Li4Zn4As3P (P-43m)

This crystal was derived from LiZnAs (F-43m) by replacing 25% of the As by P in an ordered pattern.

Method
We optimised the atoms and lattice with plane-wave PBE in our DFT code, keeping the symmetry. We then ran the hybrid HSE06@PBE (GPAW) on the result. For comparison we relaxed it with the machine-learned potential PET-OMAD-S.

Computing times, on virtual CPUs of a shared Intel Xeon (Granite Rapids) server
Method | k-points | One run
PBE (our DFT code) | 4×4×4 | 35 s on 1 CPU
r2SCAN (our DFT code) | 4×4×4 | 25 s on 1 CPU
HSE06@PBE (GPAW) | 2×2×2 | not given
PET-OMAD-S | n/a | under 1 s on 1 CPU
One run is the wall time to compute the 12-atom cell from scratch, at fixed geometry with those k-points, plus any analysis of its bands, orbitals and charges, which differs between methods.

The formation energy's elemental references include orthorhombic P.

Properties
Property | PBE | HSE06@PBE | PET-OMAD-S
Band gap (eV) | 0.76 | 1.57 | n/a
Formation energy (eV/atom) | −0.531 | n/a | −0.514
Volume per atom (Å³) | 17.21 | n/a | 16.49
Bulk modulus (GPa) | 56 | n/a | 61
Harmonic-mean electron mass (m_e) | 0.065 | n/a | n/a

In PBE the gap is direct in this ordered cell; the valence edge is mainly As p and P p; the conduction edge is mainly Zn s and As s. r2SCAN in our DFT code disagrees on the harmonic-mean electron mass, giving 0.296 m_e.

Stability
At 0 K, PBE finds no imaginary vibration at the zone centre. Its PBE energy of mixing from LiZnAs and LiZnP in the F-43m structure is +4 meV/atom.

Structure
The crystal is cubic (P-43m). Its primitive cell in POSCAR format:
Li4Zn4As3P
1.0
0 0 5.911
5.911 0 0
0 5.911 0
Li Zn P As
4 4 1 3
Direct
0.2474 0.2474 0.2474
0.2474 0.7526 0.7526
0.7526 0.2474 0.7526
0.7526 0.7526 0.2474
0.7539 0.7539 0.7539
0.7539 0.2461 0.2461
0.2461 0.7539 0.2461
0.2461 0.2461 0.7539
0 0 0
0 0.5 0.5
0.5 0 0.5
0.5 0.5 0